Relaxed structures: CaRuFeSi2

One point defect at a time was put into CaRuFeSi2: Si vacancy; Ru vacancy. The perfect cell has 25 atoms. Its lattice was held, and the atoms relaxed.

A neutral Si vacancy in CaRuFeSi2 (I-4m2), 25-atom cell, spin-polarized, relaxed in r2SCAN:
24
Lattice="6.1044 2.0348 -4.8507 -6.1044 -2.0348 -4.8507 -2.0348 6.1044 -4.8507" pbc="T T T"
Ru -2.053 3.996 -12.144
Fe 0 6.104 -12.136
Si -2.051 6.065 -10.968
Ca -4.037 4.07 -9.691
Ca -0.018 4.058 -9.689
Si 2.072 2.01 -8.492
Si -6.142 2.06 -8.492
Si -2.029 6.066 -8.468
Si 2.029 6.142 -8.468
Si -2.035 2.035 -8.275
Fe -2.054 -0.013 -7.269
Ru 0.059 2.016 -7.276
Ru -4.129 2.053 -7.276
Fe -2.016 4.082 -7.269
Ru 0 6.104 -7.281
Fe 2.315 4.069 -7.215
Si -4.107 0.002 -6.13
Si -4.054 4.109 -6.118
Si 0.038 4.067 -6.13
Ca -2.035 2.035 -4.902
Ca 2.053 2.047 -4.838
Ca 6.072 2.034 -4.841
Ru -2.017 0.073 -2.443
Fe -0.28 2.035 -2.365

A neutral Si vacancy in CaRuFeSi2 (I-4m2), 25-atom cell, spin-polarized, relaxed in PBEsol:
24
Lattice="6.0604 2.0201 -4.8313 -6.0604 -2.0201 -4.8313 -2.0201 6.0604 -4.8313" pbc="T T T"
Ca -2.014 6.042 -14.449
Fe 0 6.06 -12.072
Ru -2.049 3.577 -11.989
Si -2.022 5.898 -11.045
Ca 0.014 4.024 -9.661
Ca -4.046 4.059 -9.618
Si 2.073 1.988 -8.369
Si -6.113 2.052 -8.369
Si -2.038 6.022 -8.411
Si 2.038 6.099 -8.411
Si -2.02 2.02 -8.278
Fe -2.018 -0.026 -7.254
Fe -2.023 4.067 -7.254
Fe 2.043 4.054 -7.254
Ru 0 6.06 -7.253
Ru 0.031 1.98 -7.244
Ru -4.071 2.06 -7.244
Si -4.039 4.203 -6.214
Si -4.006 0.007 -6.121
Si -0.035 4.034 -6.121
Ca -2.02 2.02 -4.922
Ca 2.006 2.036 -4.83
Fe -0.023 2.007 -2.422
Ru -1.992 0.464 -2.326

A neutral Ru vacancy in CaRuFeSi2 (I-4m2), 25-atom cell, spin-polarized, relaxed in r2SCAN:
{"group": "I-4", "cell": {"a": 9.1, "c": 9.701}, "sites": [["Ca", "2a", 0, 0, 0], ["Ca", "8g", 0.0992, 0.6981, 0.494], ["Fe", "2d", 0, 0.5, 0.75], ["Fe", "8g", 0.1025, 0.1934, 0.2476], ["Ru", "8g", 0.1015, 0.2044, 0.7486], ["Si", "4e", 0, 0, 0.3717], ["Si", "8g", 0.0974, 0.6992, 0.8788], ["Si", "8g", 0.0982, 0.6955, 0.1427]]}

A neutral Ru vacancy in CaRuFeSi2 (I-4m2), 25-atom cell, spin-polarized, relaxed in PBEsol:
{"group": "I-4", "cell": {"a": 9.034, "c": 9.663}, "sites": [["Ca", "2a", 0, 0, 0], ["Ca", "8g", 0.1011, 0.7011, 0.4983], ["Fe", "2d", 0, 0.5, 0.75], ["Fe", "8g", 0.1027, 0.1942, 0.2473], ["Ru", "8g", 0.1043, 0.2009, 0.749], ["Si", "4e", 0, 0, 0.3665], ["Si", "8g", 0.0924, 0.6835, 0.1581], ["Si", "8g", 0.0949, 0.6967, 0.8695]]}
